Relaxed structures: Ta3NbCo4Ge4

A uniaxial stress strained Ta3NbCo4Ge4 along [110]. Positive strain is tensile. The atoms and the rest of the lattice relaxed, so that the only stress is the imposed one.

Ta3NbCo4Ge4 (P-43m), relaxed in HSE06 (our DFT code):
{"group": "P-43m", "cell": {"a": 5.644}, "sites": [["Co", "4e", 0.2502, 0.2502, 0.2502], ["Ge", "1a", 0, 0, 0], ["Ge", "3c", 0, 0.5, 0.5], ["Nb", "1b", 0.5, 0.5, 0.5], ["Ta", "3d", 0, 0, 0.5]]}

Ta3NbCo4Ge4 (P-43m), relaxed in rVV10 (VASP):
{"group": "P-43m", "cell": {"a": 5.764}, "sites": [["Co", "4e", 0.2497, 0.2497, 0.2497], ["Ge", "1a", 0, 0, 0], ["Ge", "3c", 0, 0.5, 0.5], ["Nb", "1b", 0.5, 0.5, 0.5], ["Ta", "3d", 0, 0, 0.5]]}

Ta3NbCo4Ge4 (P-43m), relaxed in SG4 (VASP):
{"group": "P-43m", "cell": {"a": 5.643}, "sites": [["Co", "4e", 0.2502, 0.2502, 0.2502], ["Ge", "1a", 0, 0, 0], ["Ge", "3c", 0, 0.5, 0.5], ["Nb", "1b", 0.5, 0.5, 0.5], ["Ta", "3d", 0, 0, 0.5]]}

Ta3NbCo4Ge4 (P-43m), relaxed in r2SCAN+rVV10 (our DFT code):
{"group": "P-43m", "cell": {"a": 5.65}, "sites": [["Co", "4e", 0.25, 0.25, 0.25], ["Ge", "1a", 0, 0, 0], ["Ge", "3c", 0, 0.5, 0.5], ["Nb", "1b", 0.5, 0.5, 0.5], ["Ta", "3d", 0, 0, 0.5]]}

Ta3NbCo4Ge4 (P-43m), relaxed in HSE12 (our DFT code):
{"group": "P-43m", "cell": {"a": 5.632}, "sites": [["Co", "4e", 0.2502, 0.2502, 0.2502], ["Ge", "1a", 0, 0, 0], ["Ge", "3c", 0, 0.5, 0.5], ["Nb", "1b", 0.5, 0.5, 0.5], ["Ta", "3d", 0, 0, 0.5]]}

Ta3NbCo4Ge4 (P-43m), -0.5% uniaxial strain along [110], relaxed in HSE06 (our DFT code):
{"group": "Cmm2", "cell": {"a": 7.941, "b": 7.991, "c": 5.651}, "sites": [["Co", "4d", 0.2498, 0.5, 0.2502], ["Co", "4e", 0, 0.2502, 0.7499], ["Ge", "2a", 0, 0, 0.9997], ["Ge", "2b", 0, 0.5, 0.9995], ["Ge", "4c", 0.25, 0.25, 0.4997], ["Nb", "2b", 0, 0.5, 0.5002], ["Ta", "2a", 0, 0, 0.5003], ["Ta", "4c", 0.25, 0.25, 0.0003]]}

Ta3NbCo4Ge4 (P-43m), -0.5% uniaxial strain along [110], relaxed in PBEsol (our DFT code):
{"group": "Cmm2", "cell": {"a": 7.941, "b": 7.992, "c": 5.652}, "sites": [["Co", "4d", 0.2499, 0.5, 0.2501], ["Co", "4e", 0, 0.25, 0.75], ["Ge", "2a", 0, 0, 0.9997], ["Ge", "2b", 0, 0.5, 0.9995], ["Ge", "4c", 0.25, 0.25, 0.4997], ["Nb", "2b", 0, 0.5, 0.5003], ["Ta", "2a", 0, 0, 0.5004], ["Ta", "4c", 0.25, 0.25, 0.0004]]}

Ta3NbCo4Ge4 (P-43m), -0.5% uniaxial strain along [110], relaxed in r2SCAN (our DFT code):
{"group": "Cmm2", "cell": {"a": 7.972, "b": 8.022, "c": 5.673}, "sites": [["Co", "4d", 0.25, 0, 0.25], ["Co", "4e", 0, 0.2499, 0.7501], ["Ge", "2a", 0, 0, 0.9997], ["Ge", "2b", 0, 0.5, 0.9996], ["Ge", "4c", 0.25, 0.25, 0.4997], ["Nb", "2b", 0, 0.5, 0.5002], ["Ta", "2a", 0, 0, 0.5003], ["Ta", "4c", 0.25, 0.25, 0.0003]]}

Ta3NbCo4Ge4 (P-43m), -0.5% uniaxial strain along [110], relaxed in rVV10 (VASP):
{"group": "Cmm2", "cell": {"a": 8.111, "b": 8.161, "c": 5.773}, "sites": [["Co", "4d", 0.2497, 0, 0.2497], ["Co", "4e", 0, 0.2497, 0.7503], ["Ge", "2a", 0, 0, 0.9997], ["Ge", "2b", 0, 0.5, 0.9996], ["Ge", "4c", 0.25, 0.25, 0.4997], ["Nb", "2b", 0, 0.5, 0.5003], ["Ta", "2a", 0, 0, 0.5004], ["Ta", "4c", 0.25, 0.25, 0.0004]]}

Ta3NbCo4Ge4 (P-43m), -0.5% uniaxial strain along [110], relaxed in r2SCAN+rVV10 (our DFT code):
{"group": "Cmm2", "cell": {"a": 7.951, "b": 8.001, "c": 5.658}, "sites": [["Co", "4d", 0.25, 0, 0.25], ["Co", "4e", 0, 0.2499, 0.7501], ["Ge", "2a", 0, 0, 0.9997], ["Ge", "2b", 0, 0.5, 0.9996], ["Ge", "4c", 0.25, 0.25, 0.4997], ["Nb", "2b", 0, 0.5, 0.5002], ["Ta", "2a", 0, 0, 0.5003], ["Ta", "4c", 0.25, 0.25, 0.0004]]}

Ta3NbCo4Ge4 (P-43m), -0.5% uniaxial strain along [110], relaxed in HSE12 (our DFT code):
{"group": "Cmm2", "cell": {"a": 7.925, "b": 7.975, "c": 5.639}, "sites": [["Co", "4d", 0.2497, 0.5, 0.2503], ["Co", "4e", 0, 0.2502, 0.7498], ["Ge", "2a", 0, 0, 0.9997], ["Ge", "2b", 0, 0.5, 0.9995], ["Ge", "4c", 0.25, 0.25, 0.4997], ["Nb", "2b", 0, 0.5, 0.5002], ["Ta", "2a", 0, 0, 0.5003], ["Ta", "4c", 0.25, 0.25, 0.0003]]}

Ta3NbCo4Ge4 (P-43m), +0.5% uniaxial strain along [110], relaxed in HSE06 (our DFT code):
{"group": "Cmm2", "cell": {"a": 7.971, "b": 8.021, "c": 5.636}, "sites": [["Co", "4d", 0.2498, 0.5, 0.2502], ["Co", "4e", 0, 0.2501, 0.7499], ["Ge", "2a", 0, 0, 0.9997], ["Ge", "2b", 0, 0.5, 0.9996], ["Ge", "4c", 0.25, 0.25, 0.4997], ["Nb", "2b", 0, 0.5, 0.5002], ["Ta", "2a", 0, 0, 0.5003], ["Ta", "4c", 0.25, 0.25, 0.0003]]}

Ta3NbCo4Ge4 (P-43m), +0.5% uniaxial strain along [110], relaxed in PBEsol (our DFT code):
{"group": "Cmm2", "cell": {"a": 7.971, "b": 8.021, "c": 5.636}, "sites": [["Co", "4d", 0.2499, 0.5, 0.2501], ["Co", "4e", 0, 0.25, 0.75], ["Ge", "2a", 0, 0, 0.9997], ["Ge", "2b", 0, 0.5, 0.9995], ["Ge", "4c", 0.25, 0.25, 0.4997], ["Nb", "2b", 0, 0.5, 0.5002], ["Ta", "2a", 0, 0, 0.5004], ["Ta", "4c", 0.25, 0.25, 0.0004]]}

Ta3NbCo4Ge4 (P-43m), +0.5% uniaxial strain along [110], relaxed in r2SCAN (our DFT code):
{"group": "Cmm2", "cell": {"a": 8.002, "b": 8.052, "c": 5.658}, "sites": [["Co", "4d", 0.25, 0, 0.25], ["Co", "4e", 0, 0.2499, 0.7501], ["Ge", "2a", 0, 0, 0.9997], ["Ge", "2b", 0, 0.5, 0.9996], ["Ge", "4c", 0.25, 0.25, 0.4997], ["Nb", "2b", 0, 0.5, 0.5002], ["Ta", "2a", 0, 0, 0.5003], ["Ta", "4c", 0.25, 0.25, 0.0003]]}

Ta3NbCo4Ge4 (P-43m), +0.5% uniaxial strain along [110], relaxed in rVV10 (VASP):
{"group": "Cmm2", "cell": {"a": 8.142, "b": 8.193, "c": 5.755}, "sites": [["Co", "4d", 0.2497, 0, 0.2497], ["Co", "4e", 0, 0.2497, 0.7503], ["Ge", "2a", 0, 0, 0.9997], ["Ge", "2b", 0, 0.5, 0.9996], ["Ge", "4c", 0.25, 0.25, 0.4997], ["Nb", "2b", 0, 0.5, 0.5003], ["Ta", "2a", 0, 0, 0.5003], ["Ta", "4c", 0.25, 0.25, 0.0004]]}

Ta3NbCo4Ge4 (P-43m), +0.5% uniaxial strain along [110], relaxed in r2SCAN+rVV10 (our DFT code):
{"group": "Cmm2", "cell": {"a": 7.981, "b": 8.031, "c": 5.643}, "sites": [["Co", "4d", 0.25, 0, 0.25], ["Co", "4e", 0, 0.2499, 0.7501], ["Ge", "2a", 0, 0, 0.9997], ["Ge", "2b", 0, 0.5, 0.9996], ["Ge", "4c", 0.25, 0.25, 0.4997], ["Nb", "2b", 0, 0.5, 0.5002], ["Ta", "2a", 0, 0, 0.5003], ["Ta", "4c", 0.25, 0.25, 0.0003]]}

Ta3NbCo4Ge4 (P-43m), +0.5% uniaxial strain along [110], relaxed in HSE12 (our DFT code):
{"group": "Cmm2", "cell": {"a": 7.954, "b": 8.004, "c": 5.624}, "sites": [["Co", "4d", 0.2498, 0.5, 0.2503], ["Co", "4e", 0, 0.2502, 0.7499], ["Ge", "2a", 0, 0, 0.9997], ["Ge", "2b", 0, 0.5, 0.9996], ["Ge", "4c", 0.25, 0.25, 0.4997], ["Nb", "2b", 0, 0.5, 0.5001], ["Ta", "2a", 0, 0, 0.5003], ["Ta", "4c", 0.25, 0.25, 0.0003]]}

Ta3NbCo4Ge4 (P-43m), +1% uniaxial strain along [110], relaxed in HSE06 (our DFT code):
{"group": "Cmm2", "cell": {"a": 7.961, "b": 8.061, "c": 5.629}, "sites": [["Co", "4d", 0.2498, 0.5, 0.2503], ["Co", "4e", 0, 0.2501, 0.7499], ["Ge", "2a", 0, 0, 0.9994], ["Ge", "2b", 0, 0.5, 0.9991], ["Ge", "4c", 0.25, 0.25, 0.4994], ["Nb", "2b", 0, 0.5, 0.5003], ["Ta", "2a", 0, 0, 0.5006], ["Ta", "4c", 0.25, 0.25, 0.0006]]}

Ta3NbCo4Ge4 (P-43m), +1% uniaxial strain along [110], relaxed in PBEsol (our DFT code):
{"group": "Cmm2", "cell": {"a": 7.961, "b": 8.061, "c": 5.628}, "sites": [["Co", "4d", 0.2499, 0.5, 0.2501], ["Co", "4e", 0, 0.25, 0.75], ["Ge", "2a", 0, 0, 0.9994], ["Ge", "2b", 0, 0.5, 0.9991], ["Ge", "4c", 0.25, 0.25, 0.4994], ["Nb", "2b", 0, 0.5, 0.5004], ["Ta", "2a", 0, 0, 0.5007], ["Ta", "4c", 0.25, 0.25, 0.0007]]}

Ta3NbCo4Ge4 (P-43m), +1% uniaxial strain along [110], relaxed in r2SCAN (our DFT code):
{"group": "Cmm2", "cell": {"a": 7.992, "b": 8.092, "c": 5.65}, "sites": [["Co", "4d", 0.25, 0, 0.25], ["Co", "4e", 0, 0.2499, 0.7501], ["Ge", "2a", 0, 0, 0.9994], ["Ge", "2b", 0, 0.5, 0.9992], ["Ge", "4c", 0.25, 0.25, 0.4994], ["Nb", "2b", 0, 0.5, 0.5004], ["Ta", "2a", 0, 0, 0.5006], ["Ta", "4c", 0.25, 0.25, 0.0006]]}

Ta3NbCo4Ge4 (P-43m), +1% uniaxial strain along [110], relaxed in rVV10 (VASP):
{"group": "Cmm2", "cell": {"a": 8.132, "b": 8.233, "c": 5.747}, "sites": [["Co", "4d", 0.2497, 0, 0.2497], ["Co", "4e", 0, 0.2496, 0.7503], ["Ge", "2a", 0, 0, 0.9994], ["Ge", "2b", 0, 0.5, 0.9992], ["Ge", "4c", 0.25, 0.25, 0.4994], ["Nb", "2b", 0, 0.5, 0.5005], ["Ta", "2a", 0, 0, 0.5007], ["Ta", "4c", 0.25, 0.25, 0.0007]]}

Ta3NbCo4Ge4 (P-43m), +1% uniaxial strain along [110], relaxed in SG4 (VASP):
{"group": "Cmm2", "cell": {"a": 7.959, "b": 8.059, "c": 5.627}, "sites": [["Co", "4d", 0.2498, 0.5, 0.2502], ["Co", "4e", 0, 0.2501, 0.7499], ["Ge", "2a", 0, 0, 0.9994], ["Ge", "2b", 0, 0.5, 0.9991], ["Ge", "4c", 0.25, 0.25, 0.4994], ["Nb", "2b", 0, 0.5, 0.5005], ["Ta", "2a", 0, 0, 0.5007], ["Ta", "4c", 0.25, 0.25, 0.0007]]}

Ta3NbCo4Ge4 (P-43m), +1% uniaxial strain along [110], relaxed in r2SCAN+rVV10 (our DFT code):
{"group": "Cmm2", "cell": {"a": 7.971, "b": 8.071, "c": 5.636}, "sites": [["Co", "4d", 0.25, 0, 0.25], ["Co", "4e", 0, 0.2499, 0.7501], ["Ge", "2a", 0, 0, 0.9994], ["Ge", "2b", 0, 0.5, 0.9992], ["Ge", "4c", 0.25, 0.25, 0.4994], ["Nb", "2b", 0, 0.5, 0.5004], ["Ta", "2a", 0, 0, 0.5006], ["Ta", "4c", 0.25, 0.25, 0.0007]]}

Ta3NbCo4Ge4 (P-43m), +1% uniaxial strain along [110], relaxed in HSE12 (our DFT code):
{"group": "Cmm2", "cell": {"a": 7.945, "b": 8.044, "c": 5.617}, "sites": [["Co", "4d", 0.2497, 0.5, 0.2503], ["Co", "4e", 0, 0.2501, 0.7499], ["Ge", "2a", 0, 0, 0.9995], ["Ge", "2b", 0, 0.5, 0.9991], ["Ge", "4c", 0.25, 0.25, 0.4994], ["Nb", "2b", 0, 0.5, 0.5003], ["Ta", "2a", 0, 0, 0.5006], ["Ta", "4c", 0.25, 0.25, 0.0006]]}

Ta3NbCo4Ge4 (P-43m), +1% uniaxial strain along [110], other dimensions held, relaxed in HSE06 (our DFT code):
{"group": "Cmm2", "cell": {"a": 7.981, "b": 8.061, "c": 5.644}, "sites": [["Co", "4d", 0.2498, 0.5, 0.2503], ["Co", "4e", 0, 0.2501, 0.7499], ["Ge", "2a", 0, 0, 0.9996], ["Ge", "2b", 0, 0.5, 0.9993], ["Ge", "4c", 0.25, 0.25, 0.4995], ["Nb", "2b", 0, 0.5, 0.5002], ["Ta", "2a", 0, 0, 0.5005], ["Ta", "4c", 0.25, 0.25, 0.0005]]}

Ta3NbCo4Ge4 (P-43m), +1% uniaxial strain along [110], other dimensions held, relaxed in PBEsol (our DFT code):
{"group": "Cmm2", "cell": {"a": 7.981, "b": 8.061, "c": 5.644}, "sites": [["Co", "4d", 0.2499, 0.5, 0.2501], ["Co", "4e", 0, 0.25, 0.75], ["Ge", "2a", 0, 0, 0.9995], ["Ge", "2b", 0, 0.5, 0.9993], ["Ge", "4c", 0.25, 0.25, 0.4995], ["Nb", "2b", 0, 0.5, 0.5003], ["Ta", "2a", 0, 0, 0.5005], ["Ta", "4c", 0.25, 0.25, 0.0006]]}

Ta3NbCo4Ge4 (P-43m), +1% uniaxial strain along [110], other dimensions held, relaxed in r2SCAN (our DFT code):
{"group": "Cmm2", "cell": {"a": 8.012, "b": 8.092, "c": 5.665}, "sites": [["Co", "4d", 0.25, 0, 0.25], ["Co", "4e", 0, 0.2499, 0.7501], ["Ge", "2a", 0, 0, 0.9996], ["Ge", "2b", 0, 0.5, 0.9994], ["Ge", "4c", 0.25, 0.25, 0.4996], ["Nb", "2b", 0, 0.5, 0.5003], ["Ta", "2a", 0, 0, 0.5005], ["Ta", "4c", 0.25, 0.25, 0.0005]]}

Ta3NbCo4Ge4 (P-43m), +1% uniaxial strain along [110], other dimensions held, relaxed in rVV10 (VASP):
{"group": "Cmm2", "cell": {"a": 8.152, "b": 8.233, "c": 5.764}, "sites": [["Co", "4d", 0.2497, 0, 0.2497], ["Co", "4e", 0, 0.2496, 0.7504], ["Ge", "2a", 0, 0, 0.9995], ["Ge", "2b", 0, 0.5, 0.9993], ["Ge", "4c", 0.25, 0.25, 0.4995], ["Nb", "2b", 0, 0.5, 0.5004], ["Ta", "2a", 0, 0, 0.5005], ["Ta", "4c", 0.25, 0.25, 0.0006]]}

Ta3NbCo4Ge4 (P-43m), +1% uniaxial strain along [110], other dimensions held, relaxed in r2SCAN+rVV10 (our DFT code):
{"group": "Cmm2", "cell": {"a": 7.991, "b": 8.071, "c": 5.651}, "sites": [["Co", "4d", 0.25, 0, 0.25], ["Co", "4e", 0, 0.2499, 0.7501], ["Ge", "2a", 0, 0, 0.9995], ["Ge", "2b", 0, 0.5, 0.9994], ["Ge", "4c", 0.25, 0.25, 0.4995], ["Nb", "2b", 0, 0.5, 0.5003], ["Ta", "2a", 0, 0, 0.5005], ["Ta", "4c", 0.25, 0.25, 0.0005]]}

Ta3NbCo4Ge4 (P-43m), +1% uniaxial strain along [110], other dimensions held, relaxed in HSE12 (our DFT code):
{"group": "Cmm2", "cell": {"a": 7.964, "b": 8.044, "c": 5.632}, "sites": [["Co", "4d", 0.2498, 0.5, 0.2503], ["Co", "4e", 0, 0.2501, 0.7499], ["Ge", "2a", 0, 0, 0.9996], ["Ge", "2b", 0, 0.5, 0.9993], ["Ge", "4c", 0.25, 0.25, 0.4996], ["Nb", "2b", 0, 0.5, 0.5002], ["Ta", "2a", 0, 0, 0.5004], ["Ta", "4c", 0.25, 0.25, 0.0005]]}
